Computed properties of Hf2Ta3O10 (C2/m)

This crystal was built from Hf2Zr3O10 (C2/m; itself made from ZrO2 by substitution) by replacing Zr by Ta.

Method
We optimised the atoms and lattice with plane-wave PBEsol in VASP, keeping the symmetry. For comparison we relaxed it with the machine-learned potential MACE-MPA-0.

Computing times, on virtual CPUs of a shared server
Method | k-points | One run
PBEsol (VASP) | 7×7×7 | 3.5 min on 8 CPUs
LAK (VASP) | 7×7×7 | 6.1 min on 16 CPUs
MACE-MPA-0 | n/a | under 1 s on 1 CPU
One run is the wall time to compute the 15-atom cell from scratch, at fixed geometry with those k-points, plus any analysis of its bands, orbitals and charges, which differs between methods.

The density of states is a broadened average over interpolated bands, and can be 20% or more from the value at the Fermi level itself.

Properties
Method | Formation energy (eV/atom) | Volume per atom (Å³) | Bulk modulus (GPa) | Density of states within 0.4 eV of E_F (states/eV per atom)
PBEsol | −2.900 | 10.27 | n/a | 0.47
MACE-MPA-0 | −2.981 | 10.61 | 289 | n/a

It has no band gap in PBEsol, and the states at the Fermi level are mainly Ta d.

Stability
At 0 K, MACE-MPA-0 finds it unstable, with imaginary vibration in a supercell of 60 atoms (down to 168i cm⁻¹).

Structure
data_Hf2Ta3O10
_symmetry_space_group_name_H-M 'C2/m'
_symmetry_Int_Tables_number 12
_cell_length_a 11.106
_cell_length_b 4.969
_cell_length_c 7.841
_cell_angle_alpha 90
_cell_angle_beta 134.58
_cell_angle_gamma 90
loop_
_atom_site_label
_atom_site_fract_x
_atom_site_fract_y
_atom_site_fract_z
O1 0.2023 0.2386 0.0948
O2 0.1026 0.2405 0.3051
O3 0 0.2558 0.5
Ta1 0 0 0
Ta2 0.4123 0 0.1951
Hf1 0.2035 0 0.6148